Relaxed structures: PdNi7

Biaxial strain was applied to PdNi7 in the (001) plane. Positive strain is tensile. Indices refer to the conventional cell of the ordered crystal (P2/m). On the cubic axes of the simpler crystal in which Ni and Pd aren't told apart, (001) is of the type {111}. The atoms and the rest of the lattice relaxed, so that the only stress is the imposed one.

PdNi7 (P2/m), -1.5% biaxial strain in the (001) plane, spin-polarized, relaxed in PBEsol (VASP):
{"group": "P2/m", "cell": {"a": 4.242, "b": 2.479, "c": 8.321, "beta": 100.24}, "sites": [["Ni", "1a", 0, 0, 0], ["Ni", "1e", 0.5, 0.5, 0], ["Ni", "1f", 0, 0.5, 0.5], ["Ni", "2m", 0.2467, 0, 0.7556], ["Ni", "2n", 0.2451, 0.5, 0.24], ["Pd", "1g", 0.5, 0, 0.5]]}

PdNi7 (P2/m), +1.5% biaxial strain in the (001) plane, spin-polarized, relaxed in PBEsol (VASP):
{"group": "P2/m", "cell": {"a": 4.371, "b": 2.555, "c": 8.171, "beta": 100.7}, "sites": [["Ni", "1a", 0, 0, 0], ["Ni", "1e", 0.5, 0.5, 0], ["Ni", "1f", 0, 0.5, 0.5], ["Ni", "2m", 0.2456, 0, 0.7556], ["Ni", "2n", 0.2429, 0.5, 0.2401], ["Pd", "1g", 0.5, 0, 0.5]]}

PdNi7 (P2/m), +3% biaxial strain in the (001) plane, spin-polarized, relaxed in PBEsol (VASP):
{"group": "P2/m", "cell": {"a": 4.436, "b": 2.592, "c": 8.099, "beta": 100.94}, "sites": [["Ni", "1a", 0, 0, 0], ["Ni", "1e", 0.5, 0.5, 0], ["Ni", "1f", 0, 0.5, 0.5], ["Ni", "2m", 0.2448, 0, 0.7556], ["Ni", "2n", 0.2416, 0.5, 0.2402], ["Pd", "1g", 0.5, 0, 0.5]]}

PdNi7 (P2/m), +3% biaxial strain in the (001) plane, other dimensions held, spin-polarized, relaxed in PBEsol (VASP):
{"group": "P2/m", "cell": {"a": 4.436, "b": 2.592, "c": 8.254, "beta": 100.77}, "sites": [["Ni", "1a", 0, 0, 0], ["Ni", "1e", 0.5, 0.5, 0], ["Ni", "1f", 0, 0.5, 0.5], ["Ni", "2m", 0.2454, 0, 0.7557], ["Ni", "2n", 0.2425, 0.5, 0.2401], ["Pd", "1g", 0.5, 0, 0.5]]}
